Computed properties of Al2CS (P3m1)

The starting structure is that of InN (P6_3mc), with In replaced by Al and N replaced by equal parts of C and S in one ordered arrangement.

VASP relaxed the cell in LDA, with PBE PAW potentials (C, Al, S), a 520 eV cutoff, Gaussian smearing of 0.02 eV. That geometry also served for G0W0@PBE (ABINIT). A copy was also relaxed with the machine-learned potential PET-OMAD-S and rSCAN (GPAW).

Computing times, on virtual CPUs of a shared server
Method | k-points | One run
LDA (VASP) | 10×10×5 | not given
rSCAN (GPAW) | 10×10×5 | 63 s on 2 CPUs
HSE06 (VASP) | 6×6×3 | not given
G0W0@PBE (ABINIT) | 5×5×2 | not given
PET-OMAD-S | n/a | under 1 s on 1 CPU
One run is the wall time to compute the 4-atom cell from scratch, at fixed geometry with those k-points, plus any analysis of its bands, orbitals and charges, which differs between methods.

The G0W0@PBE k-mesh misses a band edge, which was reached by a step of 0.39 eV along the LDA bands. The formation energy's elemental references include diamond-cubic C and the S8 molecule. In LDA, the conduction edge lies off the points of symmetry and was only roughly located, which at times puts the electron mass 10% or more off.

The crystal is trigonal (P3m1). Its primitive cell in POSCAR format:
Al2CS
1.0
3.4108 0 0
-1.7054 2.9538 0
0 0 5.9803
C Al S
1 2 1
Direct
0 0 0.8831
0 0 0.5664
0.6667 0.3333 0.9421
0.6667 0.3333 0.3684

Band gap (eV): LDA gives 1.56, G0W0@PBE gives 2.42, rSCAN gives 2.04
Formation energy (eV/atom): LDA gives −0.511, PET-OMAD-S gives −0.447, rSCAN gives −0.631
Volume per atom (Å³): LDA gives 15.06, PET-OMAD-S gives 15.35, rSCAN gives 15.41
Mean static permittivity: LDA gives 11.4
Bulk modulus (GPa): LDA gives 101, PET-OMAD-S gives 98
Harmonic-mean electron mass (m_e): LDA gives 0.370, rSCAN gives 0.391
Harmonic-mean hole mass (m_e): LDA gives 0.55, rSCAN gives 0.55
Long-wavelength refractive index: LDA gives 2.68

In LDA the gap is indirect; the valence edge is mainly C p.

At 0 K, LDA finds no imaginary vibration at the zone centre.